Relaxed structures: LiSbSe2

In LiSbSe2, every Li atom was replaced by Na or K. Each began in the structure of LiSbSe2, and the atoms and the lattice relaxed within its symmetry.

LiSbSe2 (R-3m), relaxed in MS0 (VASP):
{"group": "R-3m", "cell": {"a": 4.027, "c": 19.578}, "sites": [["Li", "3a", 0, 0, 0], ["Sb", "3b", 0, 0, 0.5], ["Se", "6c", 0, 0, 0.2532]]}

KSbSe2 (R-3m), relaxed in r2SCAN (VASP):
{"group": "R-3m", "cell": {"a": 4.199, "c": 23.078}, "sites": [["K", "3a", 0, 0, 0], ["Sb", "3b", 0, 0, 0.5], ["Se", "6c", 0, 0, 0.2363]]}

KSbSe2 (R-3m), relaxed in MS0 (VASP):
{"group": "R-3m", "cell": {"a": 4.209, "c": 23.14}, "sites": [["K", "3a", 0, 0, 0], ["Sb", "3b", 0, 0, 0.5], ["Se", "6c", 0, 0, 0.2358]]}
